Orthorhombic Ta2TiW3 from first principles

This crystal was built from Ta2NbW3 (Cmmm; itself made from W by substitution) by replacing Nb by Ti.

Method
The DFT code relaxed the cell in r2SCAN, with the DFT code's soft PAW datasets, plane waves to 500 eV, Gaussian smearing of 0.1 eV. A copy was also relaxed with the hybrid HSE06.

Computing times, on virtual CPUs of a shared AMD EPYC server
Method | k-points | One run
r2SCAN | 14×14×3 | 65 s on 1 CPU
r2SCAN+D3(BJ)-ATM | 14×14×3 | 52 s on 1 CPU
HSE06 | 11×11×3 | 51 s on 4 CPUs
PBEsol+DMFT (w2dynamics) | 14×14×2 | not given
One run is the wall time to compute the 6-atom cell from scratch, at fixed geometry with those k-points, plus any analysis of its bands, orbitals and charges, which differs between methods. DMFT's k-points and times are for primitive cells, which can have fewer atoms, and one run covers its bands and all the iterations of its loop.

The plasma energy is the unscreened one, from the bands' slopes on the Fermi surface, which was sampled on a fine grid of its own, and not on the k-mesh. It is not the plasmon's energy, which is shifted by transitions between bands. Among metals that have been measured, Drude fits to optical data mostly come within 10% of such values for simple and noble metals. They are up to about 40% lower for transition metals and their compounds, and lower still for strongly correlated ones. The mean over directions is a root mean square. Spin-orbit coupling can matter with Ta and W: in tests on metals with 5d elements, it lowered the plasma energy by 5% typically and 17% at most. The resistivity is only the part that phonons cause in a perfect, ordered crystal, by the Boltzmann equation with harmonic phonons and no thermal expansion. In tests, half of 74 compounds measured 1.1 to 2 times r2SCAN's value, or 1.2 to 2.1 times PBEsol's, in part from their defects. A quarter measured more, carbides often several times as much, and a few about a third less than was computed. Spin-orbit coupling is left out, and can matter with Ta or W: in tests with Ta, W, Re, Ir and Pt, leaving it out put the resistivity 4 to 36% low. The mean over directions is the inverse of the mean conductivity, and is near a polycrystal's value. HSE06 tends to make a metal's bands too wide and its moments too large, so a GGA is often nearer to measurement.

Properties
Property | r2SCAN | HSE06
Formation energy (eV/atom) | −0.026 | −0.008
Volume per atom (Å³) | 16.54 | 16.50
Resistivity from phonons at 300 K (mean over directions), in μΩ cm | 15.8 | n/a
Drude plasma energy (mean over directions), in eV | 6.71 | n/a

It has no band gap in r2SCAN, and the states at the Fermi level are mainly W d, Ta d and Ti d. It has none in HSE06 either. Dynamical mean-field theory (PBEsol+DMFT in w2dynamics; U = 3.7 eV and J = 0.57 eV on Ti d) describes the paramagnet at 600 K. Such results depend on U and J. The paramagnet is a Fermi liquid. It has a mass enhancement of 1.1 and no large unscreened d moment.

Stability
At 0 K, r2SCAN finds no imaginary vibration in a supercell of 300 atoms.

Structure
The crystal is orthorhombic (Cmmm). Its primitive cell in POSCAR format:
Ta2TiW3
1.0
1.603 -2.2819 0
1.603 2.2819 0
0 0 13.5642
Ti Ta W
1 2 3
Direct
0.5 0.5 0.5
0.5 0.5 0.1685
0.5 0.5 0.8315
0 0 0
0 0 0.3365
0 0 0.6635